Computed properties of Pb5Se4Te (C2/m)

The starting structure is that of PbSe (Fm-3m), with 1/5 of the Se replaced by Te in one ordered arrangement.

PBEsol: plane-wave DFT (GPAW), gave the structure
HSE06@PBE: hybrid DFT (GPAW), at the PBEsol geometry
PET-OMat-S: machine-learned potential, relaxed for itself
optB86b-vdW: plane-wave DFT (VASP), at the PBEsol geometry

Computing times, on virtual CPUs of a shared server
Method | k-points | One run
PBEsol (GPAW) | 6×6×6 | 5.3 min on 8 CPUs
optB86b-vdW (VASP) | 6×6×6 | not given
HSE06@PBE (GPAW) | 3×3×3 | 8.3 min on 4 CPUs
PET-OMat-S | n/a | under 1 s on 1 CPU
One run is the wall time to compute the 10-atom cell from scratch, at fixed geometry with those k-points, plus any analysis of its bands, orbitals and charges, which differs between methods.

Spin-orbit coupling is left out of the properties listed below, though the crystal holds Pb and Te.

The crystal is monoclinic (C2/m). Its primitive cell in extended XYZ format, in Å:
10
Lattice="0 -4.3562 0 -7.2197 2.1781 0.0002 -1.9688 2.1781 -9.2895" pbc="T T T"
Se -3.891 0 -8.319
Se -7.797 0 -6.55
Se -1.392 0 -2.739
Se -5.298 0 -0.971
Te -4.594 2.178 -4.645
Pb 0 0 0
Pb -5.908 2.178 -7.521
Pb -2.499 0 -5.633
Pb -6.689 0 -3.656
Pb -3.281 -2.178 -1.768

Property | Method and value
Band gap (eV) | PBEsol gives 0.22, HSE06@PBE gives 0.63, optB86b-vdW gives 0.34
Formation energy (eV/atom) | PBEsol gives −0.492, PET-OMat-S gives −0.531
Volume per atom (Å³) | PBEsol gives 29.22, PET-OMat-S gives 31.05
Bulk modulus (GPa) | PET-OMat-S gives 42

The PBEsol gap is so narrow that the bands may be crossed or inverted.

At 0 K, PET-OMat-S finds no imaginary vibration in a supercell of 80 atoms.